Cubic MgTiIrRh from first principles

The starting structure is a calculated one from the Alexandria database (agm001293624).

Method
The geometry is from r2SCAN (our DFT code, 500 eV cutoff) under symmetry constraints. Values from the hybrid HSE06 (our DFT code) follow a separate relaxation.

Computing times, on virtual CPUs of a shared AMD EPYC server
Method | k-points | One run
r2SCAN (our DFT code) | 11×11×11 | 30 s on 1 CPU
TPSS (Quantum ESPRESSO) | 11×11×11 | not given
HISS (our DFT code) | 9×9×9 | 30 s on 4 CPUs
HSE06 (our DFT code) | 9×9×9 | 33 s on 4 CPUs
One run is the wall time to compute the 4-atom cell from scratch, at fixed geometry with those k-points, plus any analysis of its bands, orbitals and charges, which differs between methods.

The plasma energy is the unscreened one, from the bands' slopes on the Fermi surface, which was sampled on a fine grid of its own, and not on the k-mesh. It is not the plasmon's energy, which is shifted by transitions between bands. Among metals that have been measured, Drude fits to optical data mostly come within 10% of such values for simple and noble metals. They are up to about 40% lower for transition metals and their compounds, and lower still for strongly correlated ones. Spin-orbit coupling can matter with Ir: in tests on metals with 5d elements, it lowered the plasma energy by 5% typically and 17% at most. The product ρλ of resistivity and mean free path follows from the Fermi surface alone, which was sampled on a fine grid of its own, and not on the k-mesh. It assumes one mean free path λ for all electrons, and gives neither ρ nor λ by itself. The smaller it is, the less resistivity a thin film's or wire's surfaces add. As a guide to real films it is rough: among metals that have been measured, fits to resistivity against thickness match it for some, and are larger for most, at times tenfold. Spin-orbit coupling can matter with Ir: in tests on W and Pt, it raised ρλ by 10 to 25%. HSE06 tends to make a metal's bands too wide and its moments too large, so a GGA is often nearer to measurement.

Structure
The crystal is cubic (F-43m). Its primitive cell in POSCAR format:
MgTiIrRh
1.0
0 3.0743 3.0743
3.0743 0 3.0743
3.0743 3.0743 0
Mg Ti Rh Ir
1 1 1 1
Direct
0 0 0
0.5 0.5 0.5
0.75 0.75 0.75
0.25 0.25 0.25

Properties
Method | Formation energy (eV/atom) | Volume per atom (Å³) | Drude plasma energy (mean over directions), in eV | Resistivity times mean free path, ρλ (mean over directions), in 10⁻¹⁶ Ω m²
r2SCAN | −0.852 | 14.53 | 1.65 | 90.3
HSE06 | −0.975 | 14.36 | n/a | n/a

It has no band gap in r2SCAN, and the states at the Fermi level are mainly Ti d, Rh d and Ir d. It has none in HSE06 either. BEEF-vdW in the program VASP disagrees on the resistivity times mean free path, ρλ (mean over directions), giving 63.2 × 10⁻¹⁶ Ω m². Local-orbital rev-vdW-DF2 in the program CP2K has no result, as it failed a test of convergence.

Stability
At 0 K, r2SCAN finds no imaginary vibration in a supercell of 256 atoms, though the machine-learned potential SevenNet-l3i5 finds it unstable against strain.